Pb2SbNbO6 (Amm2)

The starting structure is that of PbZrO3 (Amm2), with Zr replaced by equal parts of Sb and Nb in one ordered arrangement.

We optimised the atoms and lattice with plane-wave PBEsol in VASP, keeping the symmetry. We then ran the hybrid HSE06@PBE (GPAW) and r2SCAN (VASP) on the result.

Computing times, on virtual CPUs of a shared server
Method | k-points | One run
PBEsol (VASP) | 3×5×5 | not given
r2SCAN (VASP) | 3×5×5 | not given
HSE06@PBE (GPAW) | 2×3×3 | 1.7 min on 4 CPUs
One run is the wall time to compute the 10-atom cell from scratch, at fixed geometry with those k-points, plus any analysis of its bands, orbitals and charges, which differs between methods.

A machine-learned potential finds that this structure, once disturbed, distorts and gains at least 19 meV per atom. Spin-orbit coupling is left out of the properties listed below, though the crystal holds Pb. In PBEsol, the valence edge lies off the points of symmetry and was only roughly located, which at times puts the hole mass 10% or more off.

The crystal is orthorhombic (Amm2). Its primitive cell in POSCAR format:
Pb2SbNbO6
1.0
-8.0851 0 0
0 -3.0544 3.159
0 3.0544 3.159
O Nb Sb Pb
6 1 1 2
Direct
0 0.0167 0.5805
0 0.5805 0.0167
0.7254 0.5762 0.5762
0.5 0.061 0.5433
0.5 0.5433 0.061
0.2746 0.5762 0.5762
0.5 0.4787 0.4787
0 0.5054 0.5054
0.768 0.938 0.938
0.232 0.938 0.938

Property | Method and value
Band gap (eV) | PBEsol gives 0.34, HSE06@PBE gives 0.85, r2SCAN gives 0.48
Formation energy (eV/atom) | PBEsol gives −1.709
Volume per atom (Å³) | PBEsol gives 15.60
Harmonic-mean electron mass (m_e) | PBEsol gives 0.589, r2SCAN gives 0.639
Harmonic-mean hole mass (m_e) | PBEsol gives 0.40, r2SCAN gives 0.39

In PBEsol the gap is indirect; the valence edge is mainly O p and Sb s. Local-orbital PW91 in the program SIESTA disagrees on the volume per atom, giving 17.64 Å³. The machine-learned potential SevenNet-l3i5 has no result, as it relaxes the parent to another structure.

At 0 K, PBEsol finds it unstable, with imaginary vibration at the zone centre (down to 235i cm⁻¹).